Relaxed structures: Cu2HgI4

Films of Cu2HgI4 with (101) faces were cut to different thicknesses. Each has the bulk's composition, and bare surfaces. The in-plane lattice was held at the bulk's, and all atoms relaxed.

Cu2HgI4 (I-42m), relaxed in r2SCAN (VASP):
{"group": "I-42m", "cell": {"a": 6.087, "c": 12.618}, "sites": [["Cu", "4d", 0, 0.5, 0.25], ["Hg", "2b", 0, 0, 0.5], ["I", "8i", 0.2321, 0.2321, 0.8669]]}

Cu2HgI4 (I-42m), relaxed in PBEsol (Quantum ESPRESSO):
{"group": "I-42m", "cell": {"a": 5.975, "c": 12.389}, "sites": [["Cu", "4d", 0, 0.5, 0.25], ["Hg", "2b", 0, 0, 0.5], ["I", "8i", 0.2272, 0.2272, 0.8679]]}

Cu2HgI4 (I-42m), relaxed in LDA (SIESTA):
{"group": "I-42m", "cell": {"a": 5.955, "c": 11.962}, "sites": [["Cu", "4d", 0, 0.5, 0.25], ["Hg", "2b", 0, 0, 0.5], ["I", "8i", 0.2212, 0.2212, 0.8722]]}

The (101) surface of Cu2HgI4 (I-42m), 5.4 Å film, relaxed in r2SCAN (VASP):
7
Lattice="6.0853 0 0 -3.0426 7.0027 0 0 0 17.3605" pbc="T T F"
I -1.709 4.831 6.441
I 4.545 0.85 7.781
Cu 3.379 3.096 7.955
Hg -0.257 5.683 8.68
Cu 0.336 1.267 9.406
I 1.502 3.513 9.58
I -1.709 6.534 10.919

The (101) surface of Cu2HgI4 (I-42m), 5.4 Å film, relaxed in PBEsol (Quantum ESPRESSO):
7
Lattice="5.9747 0 0 -2.9874 6.877 0 0 0 17.3605" pbc="T T F"
I -1.707 4.764 6.464
I 4.479 0.826 7.747
Cu 3.321 3.035 7.98
Hg -0.236 5.581 8.68
Cu 0.334 1.249 9.381
I 1.492 3.458 9.613
I -1.707 6.397 10.897

The (101) surface of Cu2HgI4 (I-42m), 5.4 Å film, relaxed in LDA (SIESTA):
7
Lattice="5.9552 0 0 -2.9776 6.6814 0 0 0 17.3605" pbc="T T F"
I -1.726 4.718 6.452
I 4.472 0.773 7.688
Cu 3.335 2.997 8.03
Hg -0.251 5.422 8.68
Cu 0.357 1.166 9.33
I 1.495 3.389 9.673
I -1.726 6.126 10.909

The (101) surface of Cu2HgI4 (I-42m), 10.8 Å film, relaxed in r2SCAN (VASP):
14
Lattice="6.0853 0 0 -3.0426 7.0027 0 0 0 22.7516" pbc="T T F"
I -1.729 4.877 6.377
I 4.685 0.889 7.848
Cu 3.447 3.088 7.89
Hg -0.125 5.724 8.506
I 1.511 3.513 9.434
Cu -0.055 1.488 10.005
I -1.649 6.496 10.816
I 4.436 2.229 11.936
Cu 2.988 0.234 12.747
I 1.511 5.213 13.317
Hg -0.125 3.002 14.246
I 1.642 0.833 14.904
Cu 3.447 5.637 14.862
I 4.356 3.848 16.375

The (101) surface of Cu2HgI4 (I-42m), 10.8 Å film, relaxed in PBEsol (Quantum ESPRESSO):
14
Lattice="5.9747 0 0 -2.9874 6.877 0 0 0 22.7516" pbc="T T F"
I -1.725 4.823 6.441
I 4.627 0.871 7.877
Cu 3.394 3.038 7.949
Hg -0.116 5.618 8.56
I 1.508 3.459 9.515
Cu -0.062 1.474 10.023
I -1.651 6.361 10.839
I 4.324 2.208 11.912
Cu 2.926 0.218 12.728
I 1.508 5.11 13.237
Hg -0.116 2.951 14.191
Cu 3.394 5.531 14.803
I 1.64 0.821 14.875
I 4.249 3.745 16.311

The (101) surface of Cu2HgI4 (I-42m), 10.8 Å film, relaxed in LDA (SIESTA):
14
Lattice="5.9552 0 0 -2.9776 6.6814 0 0 0 22.7516" pbc="T T F"
I -1.718 4.79 6.474
I 4.648 0.816 7.835
Cu 3.457 3.01 8.049
Hg -0.144 5.49 8.63
I 1.517 3.395 9.577
Cu -0.1 1.429 10.011
I -1.704 6.121 10.883
I 4.251 2.204 11.868
Cu 2.878 0.214 12.74
I 1.517 4.93 13.175
Hg -0.144 2.835 14.122
Cu 3.457 5.315 14.703
I 1.67 0.828 14.917
I 4.237 3.535 16.278

The (101) surface of Cu2HgI4 (I-42m), 16.2 Å film, relaxed in r2SCAN (VASP):
21
Lattice="6.0853 0 0 -3.0426 7.0027 0 0 0 28.1428" pbc="T T F"
I -1.736 4.896 6.316
I 4.702 0.924 7.8
Cu 3.452 3.117 7.853
Hg -0.117 5.757 8.42
I 1.515 3.553 9.395
Cu -0.035 1.517 9.967
I -1.623 6.514 10.751
I 4.423 2.246 11.876
Cu 3.025 0.193 12.688
I 1.614 5.269 13.345
Hg -0.014 3.043 14.071
I 1.614 0.816 14.798
Cu 3.025 5.892 15.454
I -1.662 3.839 16.267
I 1.42 6.574 17.392
Cu -0.035 4.569 18.175
I 1.515 2.532 18.748
Hg -0.117 0.328 19.722
Cu 3.452 2.968 20.289
I -1.384 5.161 20.343
I 4.349 1.189 21.827

The (101) surface of Cu2HgI4 (I-42m), 16.2 Å film, relaxed in PBEsol (Quantum ESPRESSO):
21
Lattice="5.9747 0 0 -2.9874 6.877 0 0 0 28.1428" pbc="T T F"
I -1.728 4.869 6.426
I 4.636 0.927 7.868
Cu 3.392 3.091 7.945
Hg -0.11 5.67 8.534
I 1.512 3.516 9.52
Cu -0.046 1.515 10.017
I -1.626 6.402 10.828
I 4.317 2.242 11.897
Cu 2.974 0.204 12.715
I 1.615 5.181 13.321
Hg -0.002 2.988 14.071
I 1.615 0.795 14.822
Cu 2.974 5.772 15.427
I 4.317 3.734 16.246
I 1.361 6.451 17.315
Cu -0.046 4.461 18.126
I 1.512 2.459 18.622
Hg -0.11 0.306 19.608
Cu 3.392 2.885 20.198
I -1.339 5.048 20.274
I 4.247 1.107 21.716

The (101) surface of Cu2HgI4 (I-42m), 16.2 Å film, relaxed in LDA (SIESTA):
21
Lattice="5.9552 0 0 -2.9776 6.6814 0 0 0 28.1428" pbc="T T F"
I -1.72 4.839 6.499
I 4.665 0.892 7.868
Cu 3.461 3.08 8.107
Hg -0.123 5.553 8.63
I 1.527 3.478 9.641
Cu -0.079 1.495 10.048
I -1.671 6.18 10.891
I 4.258 2.267 11.9
Cu 2.951 0.213 12.728
I 1.636 5.013 13.286
Hg -0.035 2.903 14.071
I 1.636 0.793 14.857
Cu 2.951 5.593 15.414
I 4.258 3.539 16.243
I 1.306 6.307 17.252
Cu -0.079 4.311 18.095
I 1.527 2.328 18.502
Hg 5.832 0.253 19.513
Cu 3.461 2.726 20.036
I -1.29 4.914 20.275
I 4.235 0.967 21.644
